Magnetic moments of Eu3TlAs3 (Pnma)

The starting structure is that of Ba3InAs3 (Pnma), with Ba replaced by Eu, and In replaced by Tl.

Method
VASP relaxed the atoms and the lattice in PBE+U, with PBE PAW potentials (As, Eu, Tl_d), a 520 eV cutoff, Gaussian smearing of 0.1 eV, U = 6 eV on Eu f and 2×6×2 k-points along the computed cell's own vectors. The spins are collinear and spin–orbit coupling is left out, so no moment has an orbital part. An atom's moment is the part within a sphere round it, so the atoms' moments needn't add up to the cell's. In a test, a search of spin orders like the one below ended with antiparallel spins for three in four known antiferromagnets, and with parallel ones for seven in eight ferromagnets.

Computing times, on virtual CPUs of a shared Intel Xeon server
Method | k-points | Work | Runs | Total CPU time
PBE+U (VASP) | 2×6×2 | 1 cell of 28 atoms, relaxed | 6 | 110 h
A total includes any relaxation, mostly from another method's geometry, and further runs for band edges, spin states, other properties or references, whose cells and meshes can differ.

The PBE+U formation energy is against the pure elements, each relaxed by the same method, and has no fitted corrections. In a test on known compounds, such values lay typically 0.05 eV per atom from measured enthalpies, and over 0.18 in one case of ten. It doesn't show whether the crystal is stable against other compounds.

Results
Property | Method and value
Net spin moment of the 28-atom cell | PBE+U gives 83.92 μB
Formation energy | PBE+U gives −0.884 eV/atom
Volume | PBE+U gives 29.71 Å³ per atom

In PBE+U the state given has parallel spins, and no gap or one of under 0.1 eV. Its spins started with sizes of 7 μB on Eu. The crystal was first relaxed from a start with parallel spins, and two other patterns of signs were then tried at that geometry. The first state is the one given. The nearest other had antiparallel spins that don't cancel, with a net moment of 69.92 μB for this cell, and lay within 1 meV per atom of Eu of it, above or below. So small a difference leaves the true order open. The relaxation kept the symmetry of the atoms and their starting spins. Any distortions of under 0.02 Å were then averaged out.

Structure
The crystal is orthorhombic, Pnma (No. 62), with a = 13.041 Å, b = 4.473 Å, c = 14.263 Å. These and the sites are of the conventional cell, and the computed one has 28 atoms.

Element | Site | Position | Spin moment in PBE+U (μB)
As | 4c | 0.2448, 1/4, 0.3758 | −0.06
As | 4c | 0.3942, 1/4, 0.1084 | −0.06
As | 4c | 0.0525, 3/4, 0.1364 | −0.03
Eu | 4c | 0.0638, 3/4, 0.3918 | 6.73
Eu | 4c | 0.1490, 1/4, 0.9951 | 6.73
Eu | 4c | 0.2266, 1/4, 0.7119 | 6.73
Tl | 4c | 0.4463, 1/4, 0.3003 | 0.00